Tetragonal LaIr2Sn2 from first principles

This crystal was derived from LaIr2Ga2 (I4/mmm) by replacing Ga by Sn.

How was it computed?
Our DFT code relaxed the cell in r2SCAN, with our DFT code's soft PAW datasets, plane waves to 500 eV, Gaussian smearing of 0.1 eV. A copy was also relaxed with the hybrid HSE06 (our DFT code), PBEsol (our DFT code) and the machine-learned potential SevenNet-l3i5.

Computing times, on virtual CPUs of a shared AMD EPYC server
Method | k-points | One run
r2SCAN (our DFT code) | 9×9×9 | 36 s on 1 CPU
r2SCAN (VASP) | 9×9×9 | not given
PBEsol (our DFT code) | 9×9×9 | 25 s on 1 CPU
SCAN (VASP) | 9×9×9 | not given
HSE06 (our DFT code) | 7×7×7 | 39 s on 4 CPUs
SevenNet-l3i5 | n/a | under 1 s on 1 CPU
One run is the wall time to compute the 5-atom cell from scratch, at fixed geometry with those k-points, plus any analysis of its bands, orbitals and charges, which differs between methods.

HSE06 tends to make a metal's bands too wide and its moments too large, so a GGA is often nearer to measurement. The density of states is a broadened average over interpolated bands, and can be 20% or more from the value at the Fermi level itself.

Where are the atoms?
The crystal is tetragonal (I4/mmm). Its primitive cell in extended XYZ format, in Å:
5
Lattice="0 -4.4119 0 -4.4119 0 0 2.2059 -2.2059 -5.6734" pbc="T T T"
Sn -2.206 -2.206 -1.439
Sn 0 -4.412 -4.235
La 0 0 0
Ir -2.206 -4.412 -2.837
Ir 0 -2.206 -2.837

What does the calculation predict?
Property | r2SCAN | HSE06 | PBEsol | SevenNet-l3i5
Formation energy (eV/atom) | −0.576 | −0.656 | −0.497 | −0.508
Volume per atom (Å³) | 22.09 | 21.83 | 21.56 | 22.71
Bulk modulus (GPa) | 122 | 127 | 126 | n/a
Density of states at E_F (states/eV per atom) | 0.38 | 0.29 | 0.44 | n/a
Shear modulus (GPa) | 56 | 64 | 54 | n/a
Debye temperature from elasticity (K) | 262 | 280 | 258 | n/a
Highest phonon at Γ (cm⁻¹) | n/a | 227 | 226 | 199

It has no band gap in r2SCAN. It has none in HSE06 either. Local-orbital rev-vdW-DF2 in the program CP2K disagrees on the formation energy, giving −0.284 eV/atom.

What is known of its stability?
At 0 K, PBEsol finds no imaginary vibration at the zone centre, though SevenNet-l3i5 finds it unstable, with imaginary vibration at the zone centre (down to 30i cm⁻¹).